Crystal record: MgCdW2O8 (P2)

This crystal was built from MgZnW2O8 (P2; itself made from ZnWO4 by substitution) by replacing Zn by Cd.

PBEsol: plane-wave DFT (VASP), gave the structure
CHGNet 0.3.0: machine-learned potential, relaxed for itself

Computing times, on virtual CPUs of a shared server
Method | k-points | One run
PBEsol (VASP) | 7×6×6 | 3.7 min on 2 CPUs
CHGNet 0.3.0 | n/a | under 1 s on 1 CPU
One run is the wall time to compute the 12-atom cell from scratch, at fixed geometry with those k-points, plus any analysis of its bands, orbitals and charges, which differs between methods.

Spin-orbit coupling is left out of the properties listed below, though the crystal holds W.

Property | PBEsol | CHGNet 0.3.0
Band gap (eV) | 3.11 | n/a
Formation energy (eV/atom) | −2.203 | n/a
Volume per atom (Å³) | 11.78 | 12.42
Bulk modulus (GPa) | n/a | 106
Harmonic-mean electron mass (m_e) | 2.529 | n/a

In PBEsol the gap is nearly direct; the valence edge is mainly O p; the conduction edge is mainly W d.

At 0 K, CHGNet 0.3.0 finds no imaginary vibration in a supercell of 48 atoms.

Monoclinic, P2 (No. 3), with a = 4.853 Å, b = 5.804 Å, c = 5.020 Å, β = 91.1°
O 2e (0.216, 0.106, 0.192), 2e (0.199, 0.903, 0.690), 2e (0.252, 0.366, 0.657), 2e (0.252, 0.621, 0.125)
Mg 1c (1/2, 0.322, 0)
Cd 1d (1/2, 0.681, 1/2)
W 1b (0, 0.179, 1/2), 1a (0, 0.825, 0)

Mg has 6 O at 2.09 to 2.21 Å; Cd has 6 O at 2.18 to 2.33 Å; W has 6 O at 1.80 to 2.16 Å.